Crystal record: Nb2OsNiSn2 (I-42d)

Nb2OsNiSn2 was derived from Ta2RuNiSn2 (I-42d) by replacing Ta by Nb, then replacing Ru by Os.

How was it computed?
Our DFT code relaxed the cell in r2SCAN, with our DFT code's soft PAW datasets, plane waves to 500 eV, Gaussian smearing of 0.02 eV. That geometry also served for the hybrid HSE06 (VASP). A copy was also relaxed with PBEsol (our DFT code) and the machine-learned potential PET-OMat-S.

Computing times, on virtual CPUs of a shared Intel Xeon server
Method | k-points | One run
r2SCAN (our DFT code) | 6×6×6 | 4.2 min on 2 CPUs
PBEsol (our DFT code) | 6×6×6 | 2.1 min on 2 CPUs
MS1 (VASP) | 6×6×6 | not given
r2SCAN+rVV10 (our DFT code) | 6×6×6 | 2.7 min on 2 CPUs
TPSSh (VASP) | 3×3×3 | not given
HSE06 (VASP) | 3×3×3 | not given
PET-OMat-S | n/a | under 1 s on 1 CPU
PBEsol+DMFT (w2dynamics) | 6×6×6 | not given
One run is the wall time to compute the 12-atom cell from scratch, at fixed geometry with those k-points, plus any analysis of its bands, orbitals and charges, which differs between methods. DMFT's k-points and times are for primitive cells, which can have fewer atoms, and one run covers its bands and all the iterations of its loop.

The properties listed below are for a state with no moment on Ni. Spin-orbit coupling is left out of the properties listed below, though the crystal holds Os.

Where are the atoms?
data_Nb2OsNiSn2
_symmetry_space_group_name_H-M 'I-42d'
_symmetry_Int_Tables_number 122
_cell_length_a 6.11
_cell_length_b 6.11
_cell_length_c 12.181
_cell_angle_alpha 90
_cell_angle_beta 90
_cell_angle_gamma 90
loop_
_atom_site_label
_atom_site_fract_x
_atom_site_fract_y
_atom_site_fract_z
Ni1 0 0 0
Os1 0 0 0.5
Sn1 0.2345 0.25 0.125
Nb1 0.25 0.2465 0.375

What is known of its stability?
At 0 K, r2SCAN finds no imaginary vibration at the zone centre.

What does the calculation predict?
Property | Method and value
Band gap (eV) | r2SCAN gives 0.37, HSE06 gives 0.60, PBEsol gives 0.22
Formation energy (eV/atom) | r2SCAN gives −0.304, PBEsol gives −0.247, PET-OMat-S gives −0.213
Volume per atom (Å³) | r2SCAN gives 18.95, PBEsol gives 18.61, PET-OMat-S gives 19.43
Bulk modulus (GPa) | PBEsol gives 170, PET-OMat-S gives 159
Harmonic-mean electron mass (m_e) | r2SCAN gives 0.744
Harmonic-mean hole mass (m_e) | r2SCAN gives 0.39
Shear modulus (GPa) | PBEsol gives 74, PET-OMat-S gives 61

In r2SCAN the gap is indirect; the conduction edge is mainly Nb d and Ni d. Dynamical mean-field theory (PBEsol+DMFT in w2dynamics; U = 3 eV and J = 0.48 eV on Nb d; U = 8.5 eV and J = 0.93 eV on Ni d) describes the paramagnet at 600 K. Such results depend on U and J. The paramagnet is a semimetal, or has a gap too narrow to survive at this temperature. It has no large unscreened d moment.